Relaxed structures: In4N2AsSb

One point defect at a time was put into In4N2AsSb: As vacancy; Sb-on-As antisite; Sb vacancy. The perfect cell has 32 atoms. Its lattice was held, and the atoms relaxed.

In4N2AsSb (Pmm2), relaxed in r2SCAN:
{"group": "Pmm2", "cell": {"a": 3.906, "b": 8.032, "c": 5.754}, "sites": [["As", "1d", 0.5, 0.5, 0.9976], ["In", "1a", 0, 0, 0.3429], ["In", "1b", 0, 0.5, 0.2908], ["In", "2h", 0.5, 0.2656, 0.6904], ["N", "2g", 0, 0.259, 0.4976], ["Sb", "1c", 0.5, 0, 0.9926]]}

In4N2AsSb (Pmm2), relaxed in PBEsol:
{"group": "Pmm2", "cell": {"a": 3.876, "b": 7.943, "c": 5.793}, "sites": [["As", "1d", 0.5, 0.5, 0.9981], ["In", "1a", 0, 0, 0.3453], ["In", "1b", 0, 0.5, 0.2906], ["In", "2h", 0.5, 0.2665, 0.6894], ["N", "2g", 0, 0.2596, 0.4976], ["Sb", "1c", 0.5, 0, 0.9919]]}

In4N2AsSb (Pmm2), relaxed in r2SCAN+SOC:
{"group": "Pmm2", "cell": {"a": 3.908, "b": 8.024, "c": 5.754}, "sites": [["As", "1d", 0.5, 0.5, 0.9979], ["In", "1a", 0, 0, 0.3422], ["In", "1b", 0, 0.5, 0.2908], ["In", "2h", 0.5, 0.2655, 0.6903], ["N", "2g", 0, 0.2589, 0.4978], ["Sb", "1c", 0.5, 0, 0.9931]]}

A neutral As vacancy in In4N2AsSb (Pmm2), 32-atom cell, relaxed in r2SCAN:
{"group": "Fmm2", "cell": {"a": 15.624, "b": 16.065, "c": 11.508}, "sites": [["As", "4a", 0, 0, 0.8743], ["As", "8d", 0.2264, 0, 0.3728], ["In", "8c", 0, 0.0895, 0.5411], ["In", "8c", 0, 0.1266, 0.0184], ["In", "8d", 0.0949, 0, 0.221], ["In", "8d", 0.1364, 0, 0.7394], ["In", "16e", 0.1235, 0.2492, 0.7025], ["In", "16e", 0.2499, 0.1162, 0.5305], ["N", "16e", 0.1232, 0.1236, 0.1197], ["N", "16e", 0.1275, 0.1198, 0.6324], ["Sb", "8b", 0.25, 0.25, 0.3784], ["Sb", "8c", 0, 0.2271, 0.3828]]}

A neutral As vacancy in In4N2AsSb (Pmm2), 32-atom cell, relaxed in PBEsol:
{"group": "Fmm2", "cell": {"a": 15.505, "b": 15.885, "c": 11.587}, "sites": [["As", "4a", 0, 0, 0.8739], ["As", "8d", 0.2263, 0, 0.3722], ["In", "8c", 0, 0.0895, 0.5398], ["In", "8c", 0, 0.1265, 0.0187], ["In", "8d", 0.0945, 0, 0.2222], ["In", "8d", 0.1363, 0, 0.7389], ["In", "16e", 0.1232, 0.2492, 0.7023], ["In", "16e", 0.2498, 0.1158, 0.0313], ["N", "16e", 0.1231, 0.1232, 0.1203], ["N", "16e", 0.1274, 0.1196, 0.6317], ["Sb", "8b", 0.25, 0.25, 0.3782], ["Sb", "8c", 0, 0.2271, 0.3828]]}

A neutral As vacancy in In4N2AsSb (Pmm2), 32-atom cell, relaxed in r2SCAN+SOC:
{"group": "Fmm2", "cell": {"a": 15.632, "b": 16.048, "c": 11.508}, "sites": [["As", "4a", 0, 0, 0.8741], ["As", "8d", 0.2263, 0, 0.3726], ["In", "8c", 0, 0.0895, 0.5414], ["In", "8c", 0, 0.1268, 0.0182], ["In", "8d", 0.0948, 0, 0.2208], ["In", "8d", 0.1365, 0, 0.7395], ["In", "16e", 0.1235, 0.2493, 0.7028], ["In", "16e", 0.2499, 0.1162, 0.5306], ["N", "16e", 0.1232, 0.1236, 0.1195], ["N", "16e", 0.1275, 0.1199, 0.6325], ["Sb", "8b", 0.25, 0.25, 0.3782], ["Sb", "8c", 0, 0.2269, 0.3827]]}

A neutral Sb-on-As antisite in In4N2AsSb (Pmm2), 32-atom cell, relaxed in r2SCAN:
{"group": "Fmm2", "cell": {"a": 15.624, "b": 16.065, "c": 11.508}, "sites": [["As", "4a", 0, 0, 0.8757], ["As", "8d", 0.2496, 0, 0.8763], ["In", "8c", 0, 0.1171, 0.0287], ["In", "8c", 0, 0.1225, 0.5387], ["In", "8d", 0.1251, 0, 0.7304], ["In", "8d", 0.1303, 0, 0.2214], ["In", "16e", 0.1256, 0.2482, 0.2049], ["In", "16e", 0.2483, 0.1178, 0.5284], ["N", "16e", 0.1262, 0.1221, 0.6296], ["N", "16e", 0.1263, 0.1213, 0.1228], ["Sb", "4a", 0, 0, 0.3764], ["Sb", "8b", 0.25, 0.25, 0.3784], ["Sb", "8c", 0, 0.2496, 0.8787]]}

A neutral Sb-on-As antisite in In4N2AsSb (Pmm2), 32-atom cell, relaxed in PBEsol:
{"group": "Fmm2", "cell": {"a": 15.505, "b": 15.885, "c": 11.587}, "sites": [["As", "4a", 0, 0, 0.8753], ["As", "8d", 0.2493, 0, 0.3762], ["In", "8c", 0, 0.1172, 0.0292], ["In", "8c", 0, 0.1215, 0.5412], ["In", "8d", 0.1259, 0, 0.7309], ["In", "8d", 0.1304, 0, 0.22], ["In", "16e", 0.1259, 0.2481, 0.2036], ["In", "16e", 0.248, 0.1174, 0.5289], ["N", "16e", 0.1262, 0.1211, 0.1222], ["N", "16e", 0.1263, 0.1215, 0.6301], ["Sb", "4a", 0, 0, 0.3757], ["Sb", "8b", 0.25, 0.25, 0.3788], ["Sb", "8c", 0, 0.2491, 0.3787]]}

A neutral Sb-on-As antisite in In4N2AsSb (Pmm2), 32-atom cell, relaxed in r2SCAN+SOC:
{"group": "Fmm2", "cell": {"a": 15.632, "b": 16.048, "c": 11.508}, "sites": [["As", "4a", 0, 0, 0.8756], ["As", "8d", 0.2496, 0, 0.8762], ["In", "8c", 0, 0.1172, 0.0289], ["In", "8c", 0, 0.1225, 0.5389], ["In", "8d", 0.1252, 0, 0.7304], ["In", "8d", 0.1303, 0, 0.2213], ["In", "16e", 0.1257, 0.2482, 0.2053], ["In", "16e", 0.2483, 0.1179, 0.5285], ["N", "16e", 0.1262, 0.1221, 0.6295], ["N", "16e", 0.1263, 0.1213, 0.1227], ["Sb", "4a", 0, 0, 0.3762], ["Sb", "8b", 0.25, 0.25, 0.3782], ["Sb", "8c", 0, 0.2496, 0.8784]]}

A neutral Sb vacancy in In4N2AsSb (Pmm2), 32-atom cell, relaxed in r2SCAN:
{"group": "Fmm2", "cell": {"a": 15.624, "b": 16.065, "c": 11.508}, "sites": [["As", "8b", 0.25, 0.25, 0.1243], ["As", "8c", 0, 0.223, 0.1295], ["In", "8c", 0, 0.0955, 0.2868], ["In", "8c", 0, 0.1444, 0.7661], ["In", "8d", 0.0914, 0, 0.9499], ["In", "8d", 0.1368, 0, 0.4744], ["In", "16e", 0.1224, 0.2495, 0.4759], ["In", "16e", 0.2497, 0.1302, 0.7824], ["N", "16e", 0.1229, 0.1326, 0.8687], ["N", "16e", 0.1271, 0.1262, 0.3818], ["Sb", "4a", 0, 0, 0.6287], ["Sb", "8d", 0.2204, 0, 0.1218]]}

A neutral Sb vacancy in In4N2AsSb (Pmm2), 32-atom cell, relaxed in PBEsol:
{"group": "Fmm2", "cell": {"a": 15.505, "b": 15.885, "c": 11.587}, "sites": [["As", "8b", 0.25, 0.25, 0.1241], ["As", "8c", 0, 0.2222, 0.1297], ["In", "8c", 0, 0.095, 0.2865], ["In", "8c", 0, 0.1446, 0.7661], ["In", "8d", 0.0914, 0, 0.9495], ["In", "8d", 0.1371, 0, 0.4749], ["In", "16e", 0.1223, 0.2495, 0.4759], ["In", "16e", 0.2498, 0.1301, 0.7826], ["N", "16e", 0.1229, 0.1324, 0.8688], ["N", "16e", 0.127, 0.1261, 0.3816], ["Sb", "4a", 0, 0, 0.6286], ["Sb", "8d", 0.2195, 0, 0.1219]]}

A neutral Sb vacancy in In4N2AsSb (Pmm2), 32-atom cell, relaxed in r2SCAN+SOC:
{"group": "Fmm2", "cell": {"a": 15.632, "b": 16.048, "c": 11.508}, "sites": [["As", "8b", 0.25, 0.25, 0.1242], ["As", "8c", 0, 0.223, 0.1294], ["In", "8c", 0, 0.0955, 0.2867], ["In", "8c", 0, 0.1444, 0.7661], ["In", "8d", 0.0914, 0, 0.95], ["In", "8d", 0.1367, 0, 0.4743], ["In", "16e", 0.1224, 0.2495, 0.4761], ["In", "16e", 0.2497, 0.1303, 0.7825], ["N", "16e", 0.1229, 0.1325, 0.8687], ["N", "16e", 0.1271, 0.1262, 0.3818], ["Sb", "4a", 0, 0, 0.6286], ["Sb", "8d", 0.2205, 0, 0.1217]]}
